Relaxed structures: Y2InN

Films of Y2InN with (001) faces were cut to different thicknesses. Each has the bulk's composition, and bare surfaces. Indices refer to the conventional cell of the ordered crystal (Cmcm). The in-plane lattice was held at the bulk's, and all atoms relaxed.

Y2InN (Cmcm), relaxed in r2SCAN+D3(BJ):
{"group": "Cmcm", "cell": {"a": 3.51, "b": 19.075, "c": 4.819}, "sites": [["In", "4c", 0, 0.4567, 0.75], ["N", "4c", 0, 0.2994, 0.25], ["Y", "4c", 0, 0.1138, 0.75], ["Y", "4c", 0, 0.2885, 0.75]]}

The (001) surface of Y2InN (Cmcm), 4.8 Å film, relaxed in r2SCAN:
8
Lattice="9.7524 -0.0084 0 -0.6354 3.4711 0 0 0 15.4035" pbc="T T F"
In 8.764 1.604 6.313
Y 5.404 0.989 6.485
Y 2.141 0.392 6.708
N 3.479 2.431 6.67
N 5.638 1.032 8.734
Y 6.976 3.071 8.695
Y 3.713 2.473 8.919
In 0.353 1.858 9.09

The (001) surface of Y2InN (Cmcm), 4.8 Å film, relaxed in PBEsol:
8
Lattice="9.6491 0 0 -0.6257 3.4182 0 0 0 15.4035" pbc="T T F"
In 8.683 1.589 6.324
Y 5.345 0.979 6.488
Y 2.135 0.391 6.71
N 3.441 2.396 6.662
N 5.583 1.022 8.741
Y 6.889 3.027 8.693
Y 3.678 2.44 8.916
In 0.341 1.829 9.08

The (001) surface of Y2InN (Cmcm), 4.8 Å film, relaxed in r2SCAN+D3(BJ):
8
Lattice="9.6977 -0.009 0 -0.6321 3.4528 0 0 0 15.4035" pbc="T T F"
In 8.713 1.595 6.309
Y 5.378 0.984 6.483
Y 2.122 0.388 6.702
N 3.461 2.418 6.666
N 5.605 1.026 8.737
Y 6.944 3.055 8.702
Y 3.688 2.459 8.921
In 0.353 1.849 9.095

The (001) surface of Y2InN (Cmcm), 7.2 Å film, relaxed in r2SCAN:
12
Lattice="9.7524 -0.0084 0 -0.6354 3.4711 0 0 0 17.8069" pbc="T T F"
In 8.716 1.596 6.324
Y 2.175 0.398 6.513
N 3.487 2.432 6.491
Y 5.393 0.987 6.554
N 5.6 1.025 8.903
In 0.439 1.874 8.903
Y 3.619 2.456 8.903
Y 6.942 3.065 8.903
Y 2.175 0.398 11.294
Y 5.393 0.987 11.253
N 3.487 2.432 11.316
In 8.716 1.596 11.483

The (001) surface of Y2InN (Cmcm), 7.2 Å film, relaxed in PBEsol:
12
Lattice="9.6491 0 0 -0.6257 3.4182 0 0 0 17.8069" pbc="T T F"
In 8.621 1.578 6.351
Y 2.162 0.396 6.518
N 3.439 2.396 6.502
Y 5.345 0.979 6.573
N 5.538 1.014 8.903
In 0.446 1.848 8.903
Y 3.582 2.422 8.903
Y 6.862 3.022 8.903
Y 5.345 0.979 11.234
Y 2.162 0.396 11.289
N 3.439 2.396 11.305
In 8.621 1.578 11.456

The (001) surface of Y2InN (Cmcm), 7.2 Å film, relaxed in r2SCAN+D3(BJ):
12
Lattice="9.6977 -0.009 0 -0.6321 3.4528 0 0 0 17.8069" pbc="T T F"
In 8.666 1.586 6.324
Y 2.154 0.394 6.51
N 3.468 2.419 6.491
Y 5.368 0.983 6.553
N 5.571 1.02 8.903
In 0.436 1.864 8.903
Y 3.595 2.442 8.903
Y 6.911 3.049 8.903
Y 2.154 0.394 11.297
Y 5.368 0.983 11.254
N 3.468 2.419 11.316
In 8.666 1.586 11.483

The (001) surface of Y2InN (Cmcm), 9.6 Å film, relaxed in r2SCAN:
16
Lattice="9.7524 -0.0084 0 -0.6354 3.4711 0 0 0 20.2104" pbc="T T F"
In 8.735 1.599 6.277
Y 2.139 0.392 6.537
Y 5.363 0.982 6.529
N 3.454 2.426 6.529
N 5.61 1.027 8.816
Y 6.948 3.066 8.82
In 0.455 1.877 8.9
Y 3.627 2.458 8.937
Y 5.49 1.005 11.274
In 8.662 1.586 11.311
Y 2.169 0.397 11.39
N 3.507 2.436 11.394
N 5.663 1.037 13.682
Y 3.754 2.481 13.681
Y 6.978 3.071 13.673
In 0.382 1.864 13.933

The (001) surface of Y2InN (Cmcm), 9.6 Å film, relaxed in PBEsol:
16
Lattice="9.6491 0 0 -0.6257 3.4182 0 0 0 20.2104" pbc="T T F"
In 8.643 1.582 6.311
N 3.412 2.391 6.547
Y 2.126 0.389 6.559
Y 5.319 0.974 6.551
N 5.554 1.017 8.826
Y 6.871 3.024 8.828
In 0.462 1.851 8.911
Y 3.594 2.424 8.944
Y 5.429 0.994 11.266
In 8.561 1.567 11.3
Y 2.152 0.394 11.383
N 3.47 2.402 11.384
N 5.612 1.027 13.664
Y 3.705 2.445 13.659
Y 6.897 3.029 13.652
In 0.38 1.836 13.899

The (001) surface of Y2InN (Cmcm), 9.6 Å film, relaxed in r2SCAN+D3(BJ):
16
Lattice="9.6977 -0.009 0 -0.6321 3.4528 0 0 0 20.2104" pbc="T T F"
In 8.682 1.589 6.284
Y 2.122 0.388 6.539
Y 5.341 0.978 6.531
N 3.438 2.414 6.53
N 5.58 1.021 8.82
Y 6.917 3.051 8.827
In 0.453 1.867 8.901
Y 3.605 2.444 8.938
Y 5.461 1 11.273
In 8.613 1.577 11.309
Y 2.148 0.393 11.383
N 3.486 2.422 11.39
N 5.628 1.03 13.68
Y 3.724 2.466 13.679
Y 6.944 3.055 13.672
In 0.383 1.854 13.926
